Crystal record: Pt3In2Sb (Cmcm)

The starting structure is a calculated one from the Alexandria database (agm002281733).

Method
The geometry is from r2SCAN (our DFT code, 500 eV cutoff) under symmetry constraints. Single-point runs followed with the hybrid HISS (our DFT code). Values from PBEsol (our DFT code) and the machine-learned potential PET-MAD-S 1.6 follow a separate relaxation.

Computing times, on virtual CPUs of a shared AMD EPYC server
Method | k-points | One run
r2SCAN (our DFT code) | 6×6×6 | 2.2 min on 1 CPU
r2SCAN (VASP) | 6×6×6 | not given
PBEsol (our DFT code) | 6×6×6 | 83 s on 1 CPU
HSE06 (our DFT code) | 6×6×6 | 92 s on 12 CPUs
HISS (our DFT code) | 6×6×6 | 75 s on 12 CPUs
PET-MAD-S 1.6 | n/a | under 1 s on 1 CPU
One run is the wall time to compute the 12-atom cell from scratch, at fixed geometry with those k-points, plus any analysis of its bands, orbitals and charges, which differs between methods.

HISS tends to make a metal's bands too wide and its moments too large, so a GGA is often nearer to measurement. HISS is a doubly range-separated hybrid on PBE, with exact exchange only at middle range. The density of states is a broadened average over interpolated bands, and can be 20% or more from the value at the Fermi level itself.

Structure
data_Pt3In2Sb
_symmetry_space_group_name_H-M 'Cmcm'
_symmetry_Int_Tables_number 63
_cell_length_a 12.419
_cell_length_b 7.135
_cell_length_c 5.513
_cell_angle_alpha 90
_cell_angle_beta 90
_cell_angle_gamma 90
loop_
_atom_site_label
_atom_site_fract_x
_atom_site_fract_y
_atom_site_fract_z
In1 0.3279 0.3374 0.25
Sb1 0 0.3229 0.25
Pt1 0 0 0
Pt2 0.3407 0 0

Properties
Property | Method and value
Formation energy (eV/atom) | r2SCAN gives −0.606, PBEsol gives −0.505, PET-MAD-S 1.6 gives −0.604
Volume per atom (Å³) | r2SCAN gives 20.35, PBEsol gives 20.04, PET-MAD-S 1.6 gives 20.37
Bulk modulus (GPa) | PBEsol gives 140, PET-MAD-S 1.6 gives 124
Density of states within 0.4 eV of E_F (states/eV per atom) | r2SCAN gives 0.35, PBEsol gives 0.37, HISS gives 0.30
Shear modulus (GPa) | PBEsol gives 39, PET-MAD-S 1.6 gives 42
Debye temperature from elasticity (K) | PBEsol gives 214, PET-MAD-S 1.6 gives 223
Highest phonon at Γ (cm⁻¹) | PBEsol gives 204, PET-MAD-S 1.6 gives 192

It has no band gap in r2SCAN. It has none in HSE06 or HISS either.

Stability
At 0 K, PBEsol finds no imaginary vibration at the zone centre.